Relaxed structures: CaMg5Se6

One point defect at a time was put into CaMg5Se6: Ca-on-Mg antisite (site 2 of 3); Mg vacancy (site 3 of 3); Se interstitial. The perfect cell has 36 atoms. Its lattice was held, and the atoms relaxed.

A neutral Ca-on-Mg antisite (site 2 of 3) in CaMg5Se6 (C2/m), 36-atom cell, relaxed in r2SCAN:
36
Lattice="1.1362 -5.896 6.4121 1.1362 5.896 6.4121 -9.0693 0 6.4098" pbc="T T T"
Se -2.348 0.004 1.664
Mg -1.133 -1.962 3.206
Mg -4.527 0.001 3.204
Mg -1.133 1.955 3.206
Se 0.083 0.004 4.748
Se -0.053 -3.861 4.782
Se -0.046 3.854 4.77
Mg -2.248 -3.934 6.42
Ca -5.667 -1.962 6.411
Mg 1.133 -1.978 6.405
Ca -2.245 0.006 6.414
Mg 1.118 1.962 6.403
Mg -2.262 3.918 6.419
Se -1.077 2.035 8.041
Se -4.44 -3.923 8.095
Se -1.084 -2.042 8.054
Se -4.566 0.062 8.131
Se -4.485 3.857 8.056
Mg -3.385 -1.963 9.631
Mg -6.808 0.001 9.617
Mg 0.003 0.001 9.618
Mg -3.376 1.964 9.615
Se -5.759 1.973 11.138
Se -2.225 3.864 11.127
Se -2.308 -3.854 11.202
Se -5.713 -2.039 11.177
Se -2.173 0 11.167
Mg -4.531 -3.899 12.823
Ca -4.531 -0.017 12.823
Ca 2.251 0.006 12.821
Se -6.754 -3.854 14.443
Se -6.889 0 14.479
Se -6.838 3.864 14.518
Mg -5.677 -1.963 16.014
Mg -5.687 1.964 16.03
Se -4.497 0.062 17.514

A neutral Ca-on-Mg antisite (site 2 of 3) in CaMg5Se6 (C2/m), 36-atom cell, relaxed in PBEsol:
36
Lattice="1.1293 -5.8624 6.3776 1.1293 5.8624 6.3776 -9.0198 0 6.3762" pbc="T T T"
Mg -1.127 -1.94 3.189
Mg -4.503 -0.003 3.195
Mg -1.127 1.937 3.189
Se 0.083 0.004 4.726
Se -0.045 3.834 4.743
Se -0.053 -3.839 4.753
Mg -2.24 -3.908 6.386
Ca -5.637 -1.954 6.377
Mg 1.126 -1.967 6.369
Ca -2.23 0.009 6.382
Mg 1.116 1.955 6.369
Mg -2.251 3.896 6.386
Se -1.207 -5.859 8.029
Se -1.08 -2.028 8.012
Se -1.072 2.023 8.002
Se -4.463 3.835 8.017
Se -4.422 -3.904 8.052
Se -4.539 0.061 8.08
Mg -3.37 -1.945 9.576
Mg -6.771 -0.003 9.559
Mg 0.002 0.001 9.566
Mg -3.358 1.949 9.571
Se -2.294 -3.834 11.139
Se -5.682 -2.027 11.114
Se -2.164 -0.001 11.112
Se -5.722 1.958 11.079
Se -2.213 3.846 11.074
Mg -4.507 -3.883 12.754
Ca -4.507 -0.02 12.754
Ca 2.235 0.009 12.751
Se -6.72 -3.834 14.369
Se -6.85 -0.001 14.397
Se -6.801 3.846 14.435
Mg -5.645 -1.945 15.932
Mg -5.657 1.949 15.937
Se -4.476 0.061 17.428

A neutral Mg vacancy (site 3 of 3) in CaMg5Se6 (C2/m), 36-atom cell, spin-polarized, relaxed in r2SCAN:
35
Lattice="1.1362 -5.896 6.4121 1.1362 5.896 6.4121 -9.0693 0 6.4098" pbc="T T T"
Se -2.331 -0.015 1.672
Mg -1.081 -1.966 3.172
Mg -1.127 1.957 3.199
Se 0.076 0.018 4.735
Se -0.15 -3.838 4.813
Se -0.043 3.851 4.785
Mg -2.266 -3.91 6.411
Ca -2.266 -0.011 6.411
Mg -5.676 -1.998 6.473
Se -4.382 -3.838 8.01
Se -1.094 2.043 8.042
Se -4.489 3.851 8.037
Se -1.075 -2.024 8.077
Se -4.608 0.018 8.087
Se -7.876 2.033 8.058
Mg -3.422 -5.859 9.609
Mg -6.8 -0.075 9.616
Mg 0.026 0.037 9.626
Mg -3.404 1.957 9.624
Mg -3.45 -1.966 9.651
Se -2.301 -3.853 11.192
Se -5.705 -2.022 11.198
Se -2.2 -0.015 11.15
Se -5.724 2.033 11.174
Se -2.32 3.872 11.158
Se -5.52 5.815 11.213
Ca -7.921 -5.851 12.761
Mg -4.569 -3.928 12.767
Mg -7.924 -1.998 12.76
Mg -1.13 -1.964 12.823
Ca -4.543 0.045 12.884
Mg -7.896 1.968 12.877
Se -6.945 -0.081 14.431
Se -6.759 3.874 14.447
Mg -5.664 -1.901 16.028

A neutral Mg vacancy (site 3 of 3) in CaMg5Se6 (C2/m), 36-atom cell, spin-polarized, relaxed in PBEsol:
35
Lattice="1.1293 -5.8624 6.3776 1.1293 5.8624 6.3776 -9.0198 0 6.3762" pbc="T T T"
Se -2.318 -0.017 1.661
Mg -1.077 -1.949 3.163
Mg -1.124 1.938 3.183
Se 0.075 0.021 4.721
Se -0.136 -3.823 4.789
Se -6.63 -0.071 4.777
Se -0.04 3.829 4.762
Mg -2.254 -3.888 6.377
Mg -5.648 -1.983 6.429
Ca -2.254 -0.012 6.377
Se -4.371 -3.823 7.966
Se -1.072 -2.008 8.038
Se -4.583 0.021 8.033
Se -7.835 2.021 8.024
Se -1.092 2.029 8.002
Se -4.467 3.829 7.992
Mg -3.407 -5.827 9.556
Mg -3.43 -1.949 9.592
Mg -6.764 -0.069 9.565
Mg 0.029 0.035 9.576
Mg -3.384 1.938 9.571
Se -2.286 -3.833 11.13
Se -5.68 -2.022 11.123
Se -2.189 -0.017 11.093
Se -5.693 2.021 11.106
Se -2.306 3.855 11.094
Ca -7.875 -5.825 12.706
Mg -4.543 -3.903 12.701
Mg -7.88 -1.983 12.701
Mg -1.124 -1.953 12.755
Ca -4.523 0.037 12.802
Mg -7.854 1.96 12.807
Se -6.897 -0.071 14.354
Se -6.718 3.841 14.385
Mg -5.634 -1.878 15.943

A neutral Se interstitial in CaMg5Se6 (C2/m), 36-atom cell, relaxed in r2SCAN:
37
Lattice="1.1362 -5.896 6.4121 1.1362 5.896 6.4121 -9.0693 0 6.4098" pbc="T T T"
Se -2.276 0 1.798
Mg -4.502 0 3.247
Mg -1.055 -1.921 3.301
Mg -1.055 1.921 3.301
Se 0.047 -3.838 4.81
Se 0.047 3.838 4.81
Se -3.361 -1.961 4.907
Se 0.073 0 4.881
Se -3.361 1.961 4.907
Mg -2.116 -3.824 6.527
Ca -9.036 0 6.452
Mg -2.116 3.824 6.527
Ca -2.308 0 6.729
Se -5.046 0 7.741
Se -4.506 -3.934 7.999
Se -4.506 3.934 7.999
Se -0.976 -2.087 8.136
Se -0.976 2.087 8.136
Mg -6.893 0 9.644
Mg -3.36 -2.466 9.657
Se -3.371 0 9.654
Mg 0.161 0 9.675
Mg -3.36 2.466 9.657
Se -5.755 -2.086 11.182
Se -5.755 2.086 11.182
Se -1.69 0 11.571
Ca -4.424 0 12.589
Mg -4.615 -3.821 12.79
Mg -4.615 3.821 12.79
Mg -7.9 -1.995 12.864
Mg -7.9 1.995 12.864
Se -6.805 0 14.438
Se -6.779 -3.837 14.509
Se -6.779 3.837 14.509
Mg -5.676 -1.922 16.017
Mg -5.676 1.922 16.017
Se -4.455 0 17.521

A neutral Se interstitial in CaMg5Se6 (C2/m), 36-atom cell, relaxed in PBEsol:
37
Lattice="1.1293 -5.8624 6.3776 1.1293 5.8624 6.3776 -9.0198 0 6.3762" pbc="T T T"
Se -2.268 0 1.774
Mg -4.477 0 3.23
Mg -1.052 -1.9 3.292
Mg -1.052 1.9 3.292
Se 0.049 -3.82 4.782
Se 0.049 3.82 4.782
Se -3.334 -1.933 4.893
Se 0.061 0 4.875
Se -3.334 1.933 4.893
Ca -8.987 0 6.418
Mg -2.104 -3.793 6.496
Mg -2.104 3.793 6.496
Ca -2.304 0 6.723
Se -5.026 0 7.702
Se -0.969 -2.07 8.11
Se -0.969 2.07 8.11
Mg -3.345 -2.465 9.607
Mg -6.861 0 9.604
Se -3.351 0 9.604
Mg 0.165 0 9.611
Mg -3.345 2.465 9.607
Se -5.726 -2.069 11.105
Se -5.726 2.069 11.105
Se -1.673 0 11.509
Ca -4.392 0 12.492
Mg -4.592 -3.79 12.718
Mg -4.592 3.79 12.718
Mg -7.857 -1.989 12.795
Mg -7.857 1.989 12.795
Se -3.361 -1.933 14.322
Se -6.757 0 14.34
Se -3.361 1.933 14.322
Se -6.745 -3.819 14.433
Se -6.745 3.819 14.433
Mg -5.643 -1.9 15.923
Mg -5.643 1.9 15.923
Se -4.427 0 17.441
